Relaxed structures: AuAlS2

The amount of Hg in AuAlS2 was varied, by putting it in place of one Al atom in cells of 48, 32 and 16 atoms. In each cell the atoms and the lattice relaxed.

Hg substituting for Al in AuAlS2 (C2/c), 8.33% Hg, relaxed in r2SCAN:
{"group": "P-1", "cell": {"a": 9.63, "b": 9.654, "c": 12.114, "alpha": 96.92, "beta": 111.65, "gamma": 111.81}, "sites": [["Al", "1h", 0.5, 0.5, 0.5], ["Al", "2i", 0.0853, 0.336, 0.2526], ["Al", "2i", 0.1643, 0.166, 0.5008], ["Al", "2i", 0.2488, 0.9996, 0.7515], ["Al", "2i", 0.3345, 0.8357, 0.0026], ["Al", "2i", 0.4235, 0.6724, 0.2541], ["Au", "1a", 0, 0, 0], ["Au", "1f", 0.5, 0, 0.5], ["Au", "2i", 0.0873, 0.3369, 0.7481], ["Au", "2i", 0.1693, 0.6701, 0.501], ["Au", "2i", 0.2753, 0.0203, 0.2597], ["Au", "2i", 0.3405, 0.3315, 0.0066], ["Au", "2i", 0.4132, 0.6657, 0.7491], ["Hg", "1c", 0, 0.5, 0], ["S", "2i", 0.0401, 0.752, 0.6047], ["S", "2i", 0.0594, 0.0997, 0.6471], ["S", "2i", 0.117, 0.5758, 0.8442], ["S", "2i", 0.1235, 0.9138, 0.8938], ["S", "2i", 0.2261, 0.418, 0.1201], ["S", "2i", 0.2479, 0.7877, 0.1571], ["S", "2i", 0.2761, 0.2395, 0.3602], ["S", "2i", 0.2952, 0.5866, 0.3952], ["S", "2i", 0.3659, 0.0796, 0.602], ["S", "2i", 0.3879, 0.4319, 0.642], ["S", "2i", 0.4381, 0.899, 0.8563], ["S", "2i", 0.4587, 0.2485, 0.8938]]}

Hg substituting for Al in AuAlS2 (C2/c), 8.33% Hg, relaxed in PBEsol:
{"group": "P-1", "cell": {"a": 9.565, "b": 9.593, "c": 12.018, "alpha": 96.8, "beta": 111.78, "gamma": 111.84}, "sites": [["Al", "1h", 0.5, 0.5, 0.5], ["Al", "2i", 0.085, 0.3362, 0.2526], ["Al", "2i", 0.164, 0.1654, 0.5007], ["Al", "2i", 0.2494, 0.9996, 0.7517], ["Al", "2i", 0.3341, 0.8353, 0.0027], ["Al", "2i", 0.4238, 0.6727, 0.2543], ["Au", "1a", 0, 0, 0], ["Au", "1f", 0.5, 0, 0.5], ["Au", "2i", 0.0894, 0.338, 0.7479], ["Au", "2i", 0.1692, 0.6704, 0.5008], ["Au", "2i", 0.2777, 0.0217, 0.2597], ["Au", "2i", 0.3399, 0.3314, 0.0062], ["Au", "2i", 0.4135, 0.6657, 0.7494], ["Hg", "1c", 0, 0.5, 0], ["S", "2i", 0.0397, 0.7506, 0.6044], ["S", "2i", 0.0586, 0.0996, 0.6479], ["S", "2i", 0.119, 0.5761, 0.8441], ["S", "2i", 0.1239, 0.9149, 0.8941], ["S", "2i", 0.2248, 0.4171, 0.1192], ["S", "2i", 0.2456, 0.7868, 0.1575], ["S", "2i", 0.2776, 0.2399, 0.3599], ["S", "2i", 0.2955, 0.5881, 0.3954], ["S", "2i", 0.3652, 0.0774, 0.6016], ["S", "2i", 0.3867, 0.4316, 0.6425], ["S", "2i", 0.4399, 0.8992, 0.8562], ["S", "2i", 0.4595, 0.2502, 0.8943]]}

Hg substituting for Al in AuAlS2 (C2/c), 8.33% Hg, relaxed in HSE06:
{"group": "P-1", "cell": {"a": 9.629, "b": 9.652, "c": 12.122, "alpha": 97.1, "beta": 111.48, "gamma": 111.8}, "sites": [["Al", "1h", 0.5, 0.5, 0.5], ["Al", "2i", 0.0853, 0.336, 0.2525], ["Al", "2i", 0.1641, 0.1657, 0.5006], ["Al", "2i", 0.2488, 0.9996, 0.7515], ["Al", "2i", 0.3344, 0.8353, 0.0022], ["Al", "2i", 0.424, 0.6725, 0.2543], ["Au", "1a", 0, 0, 0], ["Au", "1f", 0.5, 0, 0.5], ["Au", "2i", 0.088, 0.3376, 0.7476], ["Au", "2i", 0.1697, 0.6705, 0.5012], ["Au", "2i", 0.2742, 0.0196, 0.2593], ["Au", "2i", 0.3404, 0.3308, 0.0072], ["Au", "2i", 0.4125, 0.6651, 0.7491], ["Hg", "1c", 0, 0.5, 0], ["S", "2i", 0.0402, 0.7526, 0.6048], ["S", "2i", 0.0604, 0.1, 0.6469], ["S", "2i", 0.116, 0.576, 0.8443], ["S", "2i", 0.1236, 0.9133, 0.8937], ["S", "2i", 0.2264, 0.4188, 0.1206], ["S", "2i", 0.2496, 0.7877, 0.1571], ["S", "2i", 0.2754, 0.2391, 0.3601], ["S", "2i", 0.2953, 0.586, 0.3954], ["S", "2i", 0.3658, 0.0801, 0.6019], ["S", "2i", 0.3882, 0.4316, 0.6417], ["S", "2i", 0.4375, 0.8988, 0.8563], ["S", "2i", 0.4585, 0.2478, 0.8939]]}

Hg substituting for Al in AuAlS2 (C2/c), 12.5% Hg, relaxed in r2SCAN:
32
Lattice="5.3979 1.8048 5.8757 -7.3178 5.4777 0.0845 -1.8342 -7.2094 5.8984" pbc="T T T"
Au 0 0 0
S -3.025 4.335 2.291
S -3.064 0.856 2.416
Au -0.917 -3.605 2.949
Hg 2.699 0.902 2.938
Al -4.576 -0.866 2.991
Au -0.985 -0.033 3.008
Al -4.614 2.759 3.005
Au -0.96 3.641 2.98
S 1.045 -0.964 3.638
S -6.126 1.038 3.608
S -3.934 -4.4 5.294
S -3.977 -0.761 5.325
S -4.01 2.898 5.322
S 3.271 1.028 5.489
Au -1.851 -3.592 5.932
Al -5.49 -2.694 5.9
Al 1.748 -0.903 5.924
Au -1.877 0.037 5.929
Al -5.502 0.976 5.935
Au -1.903 3.665 5.926
Al 1.736 2.767 5.958
S -7.025 -0.955 6.37
S 0.256 -2.825 6.536
S 0.223 0.834 6.534
S 0.18 4.473 6.564
S -4.799 1.037 8.221
S 2.372 -0.965 8.251
Al 0.86 -2.686 8.854
Au -2.769 0.106 8.85
S -0.69 -0.782 9.443
S -0.729 -4.261 9.568

Hg substituting for Al in AuAlS2 (C2/c), 12.5% Hg, relaxed in PBEsol:
32
Lattice="5.3717 1.7913 5.8304 -7.2695 5.4408 0.071 -1.814 -7.1638 5.8451" pbc="T T T"
Au 0 0 0
S -2.997 4.321 2.269
S -3.031 0.863 2.395
Au -0.907 -3.582 2.923
Hg 2.686 0.896 2.915
Al -4.542 -0.861 2.958
Au -0.979 -0.044 2.973
Al -4.585 2.743 2.971
Au -0.949 3.616 2.951
S 1.033 -0.972 3.599
S -6.091 1.016 3.561
S -3.891 -4.385 5.247
S -3.935 -0.767 5.276
S -3.968 2.87 5.271
S 3.264 1.011 5.439
Al -5.445 -2.68 5.836
Au -1.831 -3.573 5.883
Al 1.746 -0.898 5.872
Au -1.856 0.034 5.873
Al -5.458 0.966 5.874
Al 1.733 2.748 5.911
Au -1.881 3.641 5.864
S -6.976 -0.942 6.307
S 0.256 -2.802 6.475
S 0.224 0.835 6.47
S 0.179 4.454 6.5
S -4.745 1.04 8.147
S 2.379 -0.948 8.185
Al 0.873 -2.675 8.776
Au -2.733 0.112 8.774
S -0.681 -0.794 9.352
S -0.715 -4.253 9.478

Hg substituting for Al in AuAlS2 (C2/c), 12.5% Hg, relaxed in HSE06:
32
Lattice="5.3808 1.8004 5.871 -7.3216 5.4952 0.1 -1.8334 -7.2135 5.9049" pbc="T T T"
Au 0 0 0
S -3.038 4.34 2.296
S -3.074 0.854 2.418
Hg 2.69 0.9 2.935
Au -0.917 -3.607 2.952
Al -4.578 -0.859 3.002
Au -0.999 -0.048 3.007
Al -4.617 2.768 3.014
Au -0.97 3.648 2.985
S 1.043 -0.962 3.635
S -6.128 1.052 3.627
S -3.938 -4.391 5.301
S -3.988 -0.745 5.335
S -4.028 2.914 5.333
S 3.247 1.033 5.476
Au -1.855 -3.593 5.942
Al -5.489 -2.691 5.918
Al 1.731 -0.91 5.924
Au -1.887 0.041 5.938
Au -1.919 3.675 5.934
Al -5.505 0.992 5.952
Al 1.714 2.773 5.958
S -7.022 -0.95 6.4
S 0.254 -2.832 6.543
S 0.214 0.827 6.541
S 0.164 4.473 6.575
S 2.353 -0.97 8.249
S -4.817 1.044 8.241
Al 0.843 -2.686 8.862
Au -2.775 0.13 8.868
S -0.701 -0.772 9.458
S -0.736 -4.258 9.58

Hg substituting for Al in AuAlS2 (C2/c), 25% Hg, relaxed in r2SCAN:
16
Lattice="-1.991 3.7831 6.0054 1.8764 3.5984 -5.9297 -7.3029 -1.7293 0.0972" pbc="T T T"
S -3.299 2.628 -5.391
Hg -2.742 2.78 -2.897
Au 0.91 3.645 -2.946
S -4.391 0.918 -2.226
S -2.185 2.932 -0.404
Al -3.68 0.981 0.068
Al -3.737 4.671 0.105
Au -7.368 1.943 0.219
S -5.244 2.711 0.724
S -2.969 1.044 2.361
S -3.11 4.496 2.402
Au -1.024 3.737 3.022
Al -4.676 2.872 3.07
S -6.242 1.249 3.739
S -4.107 3.033 5.417
Au -1.983 3.802 5.921

Hg substituting for Al in AuAlS2 (C2/c), 25% Hg, relaxed in PBEsol:
16
Lattice="-1.9669 3.7463 5.9328 1.8529 3.5759 -5.8663 -7.2567 -1.7152 0.0838" pbc="T T T"
S -3.299 2.622 -5.343
Hg -2.73 2.761 -2.875
Au 0.898 3.619 -2.917
S -4.378 0.892 -2.223
S -2.161 2.9 -0.406
Al -3.657 0.973 0.059
Al -3.714 4.634 0.092
Au -7.314 1.924 0.191
S -5.211 2.699 0.694
S -2.936 1.054 2.34
S -3.078 4.48 2.376
Al -4.64 2.846 3.025
Au -1.012 3.704 2.983
S -6.202 1.212 3.674
S -4.069 2.993 5.356
Au -1.966 3.768 5.859

Hg substituting for Al in AuAlS2 (C2/c), 25% Hg, relaxed in r2SCAN+SOC:
16
Lattice="-1.9899 3.7929 5.9938 1.8722 3.5993 -5.914 -7.2893 -1.7284 0.0968" pbc="T T T"
S -3.296 2.629 -5.373
Hg -2.738 2.783 -2.889
Au 0.907 3.648 -2.937
S -4.385 0.926 -2.223
S -2.179 2.938 -0.404
Al -3.674 0.984 0.068
Al -3.733 4.68 0.108
Au -7.358 1.947 0.226
S -5.239 2.716 0.723
S -2.963 1.042 2.36
S -3.104 4.507 2.401
Au -1.024 3.745 3.017
Al -4.669 2.88 3.065
S -6.235 1.254 3.729
S -4.099 3.045 5.407
Au -1.98 3.813 5.905

Hg substituting for Al in AuAlS2 (C2/c), 25% Hg, relaxed in HSE06:
16
Lattice="-2.0113 3.7947 6.0244 1.8836 3.5914 -5.9412 -7.2985 -1.7174 0.1129" pbc="T T T"
S -3.279 2.625 -5.389
Hg -2.739 2.784 -2.893
Au 0.91 3.642 -2.95
S -4.379 0.936 -2.218
S -2.2 2.942 -0.398
Al -3.681 0.988 0.077
Al -3.745 4.681 0.119
Au -7.373 1.955 0.242
S -5.245 2.713 0.742
S -2.983 1.039 2.373
S -3.126 4.498 2.413
Au -1.038 3.744 3.033
Al -4.687 2.885 3.089
S -6.248 1.273 3.766
S -4.129 3.057 5.437
Au -2 3.815 5.937
